Relaxed structures: TiSiC2

Biaxial strain was applied to TiSiC2 in the (110) plane. Positive strain is tensile. Indices refer to the conventional cell of the ordered crystal (P-4m2). The atoms and the rest of the lattice relaxed, so that the only stress is the imposed one.

TiSiC2 (P-4m2), relaxed in PBE (CP2K):
{"group": "P-4m2", "cell": {"a": 3.188, "c": 9.284}, "sites": [["C", "1b", 0.5, 0.5, 0], ["C", "1c", 0.5, 0.5, 0.5], ["C", "2e", 0, 0, 0.2697], ["Si", "2g", 0, 0.5, 0.6174], ["Ti", "2g", 0, 0.5, 0.1322]]}

TiSiC2 (P-4m2), -1% biaxial strain in the (110) plane, relaxed in PBEsol (Quantum ESPRESSO):
{"group": "C222", "cell": {"a": 4.436, "b": 4.536, "c": 9.135}, "sites": [["C", "2b", 0, 0.5, 0], ["C", "2c", 0, 0.5, 0.5], ["C", "4i", 0, 0, 0.269], ["Si", "4k", 0.25, 0.25, 0.3822], ["Ti", "4k", 0.25, 0.25, 0.8682]]}

TiSiC2 (P-4m2), -1% biaxial strain in the (110) plane, relaxed in LDA (VASP):
{"group": "C222", "cell": {"a": 4.412, "b": 4.512, "c": 9.084}, "sites": [["C", "2b", 0, 0.5, 0], ["C", "2c", 0, 0.5, 0.5], ["C", "4i", 0, 0, 0.2685], ["Si", "4k", 0.25, 0.25, 0.3818], ["Ti", "4k", 0.25, 0.25, 0.8686]]}

TiSiC2 (P-4m2), -1% biaxial strain in the (110) plane, relaxed in PBE (CP2K):
{"group": "C222", "cell": {"a": 4.464, "b": 4.561, "c": 9.191}, "sites": [["C", "2b", 0, 0.5, 0], ["C", "2c", 0, 0.5, 0.5], ["C", "4i", 0, 0, 0.2697], ["Si", "4k", 0.25, 0.25, 0.3824], ["Ti", "4k", 0.25, 0.25, 0.8679]]}

TiSiC2 (P-4m2), -2% biaxial strain in the (110) plane, relaxed in PBEsol (Quantum ESPRESSO):
{"group": "C222", "cell": {"a": 4.392, "b": 4.589, "c": 9.043}, "sites": [["C", "2b", 0, 0.5, 0], ["C", "2c", 0, 0.5, 0.5], ["C", "4i", 0, 0, 0.269], ["Si", "4k", 0.25, 0.25, 0.3821], ["Ti", "4k", 0.25, 0.25, 0.8682]]}

TiSiC2 (P-4m2), -2% biaxial strain in the (110) plane, relaxed in LDA (VASP):
{"group": "C222", "cell": {"a": 4.367, "b": 4.564, "c": 8.992}, "sites": [["C", "2b", 0, 0.5, 0], ["C", "2c", 0, 0.5, 0.5], ["C", "4i", 0, 0, 0.2684], ["Si", "4k", 0.25, 0.25, 0.3816], ["Ti", "4k", 0.25, 0.25, 0.8686]]}

TiSiC2 (P-4m2), -2% biaxial strain in the (110) plane, relaxed in PBE (CP2K):
{"group": "C222", "cell": {"a": 4.419, "b": 4.611, "c": 9.098}, "sites": [["C", "2b", 0, 0.5, 0], ["C", "2c", 0, 0.5, 0.5], ["C", "4i", 0, 0, 0.2697], ["Si", "4k", 0.25, 0.25, 0.3823], ["Ti", "4k", 0.25, 0.25, 0.868]]}

TiSiC2 (P-4m2), -3% biaxial strain in the (110) plane, relaxed in PBEsol (Quantum ESPRESSO):
{"group": "C222", "cell": {"a": 4.347, "b": 4.639, "c": 8.951}, "sites": [["C", "2b", 0, 0.5, 0], ["C", "2c", 0, 0.5, 0.5], ["C", "4i", 0, 0, 0.269], ["Si", "4k", 0.25, 0.25, 0.3819], ["Ti", "4k", 0.25, 0.25, 0.8683]]}

TiSiC2 (P-4m2), -3% biaxial strain in the (110) plane, relaxed in LDA (VASP):
{"group": "C222", "cell": {"a": 4.323, "b": 4.614, "c": 8.901}, "sites": [["C", "2b", 0, 0.5, 0], ["C", "2c", 0, 0.5, 0.5], ["C", "4i", 0, 0, 0.2684], ["Si", "4k", 0.25, 0.25, 0.3815], ["Ti", "4k", 0.25, 0.25, 0.8687]]}

TiSiC2 (P-4m2), -3% biaxial strain in the (110) plane, relaxed in PBE (CP2K):
{"group": "C222", "cell": {"a": 4.374, "b": 4.659, "c": 9.005}, "sites": [["C", "2b", 0, 0.5, 0], ["C", "2c", 0, 0.5, 0.5], ["C", "4i", 0, 0, 0.2697], ["Si", "4k", 0.25, 0.25, 0.3821], ["Ti", "4k", 0.25, 0.25, 0.868]]}

TiSiC2 (P-4m2), -3% biaxial strain in the (110) plane, other dimensions held, relaxed in PBEsol (Quantum ESPRESSO):
{"group": "C222", "cell": {"a": 4.347, "b": 4.481, "c": 8.951}, "sites": [["C", "2b", 0, 0.5, 0], ["C", "2c", 0, 0.5, 0.5], ["C", "4i", 0, 0, 0.2694], ["Si", "4k", 0.25, 0.25, 0.3823], ["Ti", "4k", 0.25, 0.25, 0.868]]}

TiSiC2 (P-4m2), -3% biaxial strain in the (110) plane, other dimensions held, relaxed in LDA (VASP):
{"group": "C222", "cell": {"a": 4.323, "b": 4.456, "c": 8.901}, "sites": [["C", "2b", 0, 0.5, 0], ["C", "2c", 0, 0.5, 0.5], ["C", "4i", 0, 0, 0.2689], ["Si", "4k", 0.25, 0.25, 0.3819], ["Ti", "4k", 0.25, 0.25, 0.8684]]}

TiSiC2 (P-4m2), -3% biaxial strain in the (110) plane, other dimensions held, relaxed in PBE (CP2K):
{"group": "C222", "cell": {"a": 4.374, "b": 4.509, "c": 9.005}, "sites": [["C", "2b", 0, 0.5, 0], ["C", "2c", 0, 0.5, 0.5], ["C", "4i", 0, 0, 0.2702], ["Si", "4k", 0.25, 0.25, 0.3825], ["Ti", "4k", 0.25, 0.25, 0.8677]]}
